Relaxed structures: Li6UO6

Films of Li6UO6 with (10-11) faces were cut to different thicknesses. Each has the bulk's composition, and bare surfaces. The in-plane lattice was held at the bulk's, and all atoms relaxed.

Li6UO6 (R-3m), relaxed in HSE06:
{"group": "R-3m", "cell": {"a": 8.342, "c": 7.338}, "sites": [["Li", "18f", 0, 0.355, 0], ["O", "18h", 0.0873, 0.5436, 0.8123], ["U", "3a", 0, 0, 0]]}

Li6UO6 (R-3m), relaxed in r2SCAN+D4:
{"group": "R-3m", "cell": {"a": 8.347, "c": 7.333}, "sites": [["Li", "18f", 0, 0.3551, 0], ["O", "18h", 0.0847, 0.5424, 0.8124], ["U", "3a", 0, 0, 0]]}

The (10-11) surface of Li6UO6 (R-3m), 5.2 Å film, relaxed in HSE06:
13
Lattice="5.4021 -0.0024 0 -1.0373 5.3016 0 0 0 16.6569" pbc="T T F"
Li 4.087 0.908 6.629
Li 0.108 4.185 6.629
O 2.315 0.366 6.972
O -0.085 2.342 6.972
O 4.111 4.991 7.765
U 1.034 1.256 8.328
Li 4.138 3.146 8.328
Li 2.295 4.664 8.328
O 2.322 2.819 8.892
O 2.153 0.169 9.685
O -0.247 2.146 9.685
Li 3.384 1.602 10.028
Li 0.924 3.628 10.028

The (10-11) surface of Li6UO6 (R-3m), 5.2 Å film, relaxed in PBEsol:
13
Lattice="5.4099 0 0 -1.0364 5.3097 0 0 0 16.6569" pbc="T T F"
Li 4.096 0.916 6.622
Li 0.114 4.196 6.622
O 2.326 0.36 6.963
O -0.093 2.352 6.963
O 4.117 4.999 7.758
U 1.036 1.258 8.328
Li 4.15 3.15 8.328
Li 2.297 4.676 8.328
O 2.329 2.827 8.899
O 2.166 0.165 9.694
O -0.253 2.157 9.694
Li 3.387 1.601 10.035
Li 0.922 3.63 10.035

The (10-11) surface of Li6UO6 (R-3m), 5.2 Å film, relaxed in r2SCAN:
13
Lattice="5.4172 -0.0038 0 -1.0415 5.3161 0 0 0 16.6569" pbc="T T F"
Li 4.098 0.904 6.612
Li 0.102 4.196 6.612
O 2.328 0.351 6.962
O -0.101 2.352 6.962
O 4.116 4.998 7.754
U 1.037 1.259 8.328
Li 4.149 3.154 8.328
Li 2.3 4.677 8.328
O 2.333 2.833 8.903
O 2.175 0.166 9.695
O -0.254 2.167 9.695
Li 3.393 1.61 10.045
Li 0.93 3.638 10.045

The (10-11) surface of Li6UO6 (R-3m), 10.3 Å film, relaxed in HSE06:
26
Lattice="5.4021 -0.0024 0 -1.0373 5.3016 0 0 0 21.8154" pbc="T T F"
Li 4.08 0.911 6.64
Li 0.112 4.179 6.64
O 2.321 0.354 6.979
O -0.098 2.346 6.979
O 4.119 5.001 7.767
U 1.037 1.259 8.315
Li 4.151 3.148 8.361
Li 2.295 4.677 8.361
O 2.319 2.815 8.845
O 2.122 0.172 9.717
O -0.238 2.116 9.717
Li 3.312 1.708 10.165
Li 1.042 3.578 10.165
Li 2.061 0.19 11.65
Li -0.209 2.059 11.65
O 3.341 1.651 12.098
O 0.981 3.595 12.098
O 0.784 0.952 12.97
Li 4.355 0.617 13.454
U 2.066 2.509 13.5
Li -0.229 4.392 13.454
O 3.349 4.066 14.048
O 3.201 1.422 14.836
O 0.782 3.414 14.836
Li 4.425 2.854 15.175
Li 1.953 4.89 15.175

The (10-11) surface of Li6UO6 (R-3m), 10.3 Å film, relaxed in PBEsol:
26
Lattice="5.4099 0 0 -1.0364 5.3097 0 0 0 21.8154" pbc="T T F"
Li 4.092 0.923 6.627
Li 0.122 4.193 6.627
O 2.334 0.352 6.966
O -0.102 2.358 6.966
O 4.127 5.011 7.752
U 1.041 1.264 8.31
Li 4.166 3.158 8.357
Li 2.301 4.694 8.357
O 2.33 2.829 8.846
O 2.137 0.172 9.72
O -0.241 2.13 9.72
Li 3.315 1.712 10.161
Li 1.045 3.582 10.161
Li 2.064 0.193 11.655
Li -0.206 2.063 11.655
O 3.35 1.645 12.096
O 0.973 3.603 12.096
O 0.779 0.946 12.97
Li 4.353 0.617 13.458
U 2.068 2.51 13.506
Li -0.228 4.39 13.458
O 3.356 4.074 14.064
O 3.211 1.416 14.85
O 0.775 3.423 14.85
Li 4.427 2.852 15.188
Li 1.951 4.891 15.188

The (10-11) surface of Li6UO6 (R-3m), 10.3 Å film, relaxed in r2SCAN:
26
Lattice="5.4172 -0.0038 0 -1.0415 5.3161 0 0 0 21.8154" pbc="T T F"
Li 4.09 0.905 6.616
Li 0.105 4.188 6.616
O 2.332 0.337 6.963
O -0.116 2.353 6.963
O 4.121 5.004 7.748
U 1.037 1.259 8.308
Li 4.161 3.155 8.355
Li 2.3 4.688 8.355
O 2.329 2.828 8.849
O 2.141 0.167 9.72
O -0.246 2.133 9.72
Li 3.321 1.711 10.164
Li 1.043 3.588 10.164
Li 2.068 0.189 11.652
Li -0.21 2.066 11.652
O 3.357 1.643 12.095
O 0.97 3.61 12.095
O 0.782 0.949 12.966
Li 4.367 0.618 13.46
U 2.073 2.517 13.507
Li -0.23 4.405 13.46
O 3.365 4.085 14.067
O 3.226 1.424 14.852
O 0.779 3.439 14.852
Li 4.438 2.868 15.2
Li 1.965 4.905 15.2

The (10-11) surface of Li6UO6 (R-3m), 15.5 Å film, relaxed in HSE06:
39
Lattice="5.4021 -0.0024 0 -1.0373 5.3016 0 0 0 26.9739" pbc="T T F"
Li 4.081 0.911 6.644
Li 0.113 4.18 6.644
O 2.321 0.354 6.984
O -0.097 2.346 6.984
O 4.119 5.001 7.772
U 1.037 1.259 8.32
Li 4.15 3.148 8.366
Li 2.295 4.677 8.366
O 2.319 2.815 8.852
O 2.122 0.172 9.722
O -0.238 2.116 9.722
Li 3.314 1.703 10.168
Li 1.036 3.579 10.168
Li 2.063 0.184 11.657
Li -0.214 2.06 11.657
O 3.346 1.641 12.103
O 0.969 3.598 12.103
O 0.792 0.961 12.97
Li 4.354 0.629 13.487
U 2.069 2.512 13.487
Li -0.217 4.394 13.487
O 3.346 4.062 14.004
O 3.168 1.425 14.871
O 0.792 3.382 14.871
Li 4.352 2.963 15.317
Li 2.074 4.839 15.317
Li 3.101 1.444 16.806
Li 0.823 3.321 16.806
O 4.376 2.907 17.252
O 2.015 4.851 17.252
O 1.819 2.208 18.122
Li 1.843 0.347 18.608
Li -0.013 1.875 18.608
U 3.101 3.764 18.654
O 0.018 0.022 19.202
O 4.234 2.677 19.99
O 1.816 4.669 19.99
Li 4.025 0.843 20.329
Li 0.057 4.112 20.329

The (10-11) surface of Li6UO6 (R-3m), 15.5 Å film, relaxed in PBEsol:
39
Lattice="5.4099 0 0 -1.0364 5.3097 0 0 0 26.9739" pbc="T T F"
Li 4.093 0.923 6.627
Li 0.122 4.194 6.627
O 2.335 0.353 6.966
O -0.101 2.359 6.966
O 4.128 5.011 7.752
U 1.042 1.265 8.31
Li 4.167 3.158 8.357
Li 2.302 4.694 8.357
O 2.33 2.829 8.847
O 2.138 0.172 9.719
O -0.241 2.131 9.719
Li 3.318 1.708 10.159
Li 1.041 3.584 10.159
Li 2.068 0.19 11.656
Li -0.209 2.066 11.656
O 3.357 1.637 12.096
O 0.964 3.608 12.096
O 0.789 0.957 12.962
Li 4.357 0.635 13.487
U 2.073 2.517 13.487
Li -0.212 4.398 13.487
O 3.357 4.076 14.011
O 3.182 1.425 14.878
O 0.789 3.396 14.878
Li 4.355 2.967 15.318
Li 2.078 4.843 15.318
Li 3.105 1.449 16.815
Li 0.827 3.325 16.815
O 4.386 2.902 17.255
O 2.008 4.861 17.255
O 1.815 2.204 18.127
Li 1.844 0.339 18.617
Li -0.021 1.875 18.617
U 3.104 3.768 18.664
O 0.018 0.022 19.222
O 4.247 2.674 20.008
O 1.811 4.681 20.008
Li 4.024 0.839 20.347
Li 0.053 4.11 20.347

The (10-11) surface of Li6UO6 (R-3m), 15.5 Å film, relaxed in r2SCAN:
39
Lattice="5.4172 -0.0038 0 -1.0415 5.3161 0 0 0 26.9739" pbc="T T F"
Li 4.089 0.904 6.614
Li 0.104 4.187 6.614
O 2.331 0.337 6.962
O -0.116 2.352 6.962
O 4.12 5.002 7.746
U 1.036 1.258 8.307
Li 4.159 3.154 8.354
Li 2.299 4.686 8.354
O 2.328 2.826 8.849
O 2.14 0.165 9.718
O -0.248 2.132 9.718
Li 3.322 1.704 10.16
Li 1.036 3.587 10.16
Li 2.068 0.182 11.652
Li -0.217 2.065 11.652
O 3.36 1.631 12.095
O 0.957 3.611 12.095
O 0.787 0.955 12.958
Li 4.367 0.629 13.487
U 2.074 2.518 13.487
Li -0.219 4.407 13.487
O 3.361 4.081 14.016
O 3.191 1.425 14.879
O 0.787 3.405 14.879
Li 4.365 2.971 15.322
Li 2.079 4.853 15.322
Li 3.112 1.449 16.814
Li 0.826 3.332 16.814
O 4.396 2.904 17.256
O 2.008 4.871 17.256
O 1.82 2.21 18.124
Li 1.849 0.349 18.62
Li -0.011 1.882 18.62
U 3.111 3.777 18.667
O 0.027 0.033 19.228
O 4.264 2.683 20.012
O 1.817 4.699 20.012
Li 4.044 0.849 20.36
Li 0.058 4.132 20.36

The (10-11) surface of Li6UO6 (R-3m), 15.5 Å film, relaxed in r2SCAN+D4:
39
Lattice="5.4034 -0.0041 0 -1.0392 5.3025 0 0 0 26.9739" pbc="T T F"
Li 4.076 0.895 6.621
Li 0.098 4.172 6.621
O 2.322 0.329 6.971
O -0.122 2.342 6.971
O 4.104 4.983 7.757
U 1.03 1.25 8.317
Li 4.145 3.141 8.365
Li 2.289 4.67 8.365
O 2.32 2.816 8.862
O 2.134 0.159 9.727
O -0.252 2.125 9.727
Li 3.311 1.696 10.168
Li 1.03 3.575 10.168
Li 2.062 0.18 11.655
Li -0.219 2.058 11.655
O 3.352 1.623 12.096
O 0.95 3.601 12.096
O 0.783 0.95 12.958
Li 4.356 0.627 13.487
U 2.068 2.511 13.487
Li -0.219 4.396 13.487
O 3.354 4.072 14.016
O 3.187 1.421 14.878
O 0.785 3.4 14.878
Li 4.356 2.965 15.319
Li 2.075 4.843 15.319
Li 3.107 1.448 16.806
Li 0.826 3.327 16.806
O 4.389 2.898 17.247
O 2.003 4.863 17.247
O 1.817 2.206 18.112
Li 1.848 0.353 18.609
Li -0.008 1.881 18.609
U 3.107 3.772 18.657
O 0.033 0.04 19.217
O 4.259 2.68 20.003
O 1.815 4.693 20.003
Li 4.039 0.851 20.352
Li 0.061 4.127 20.352
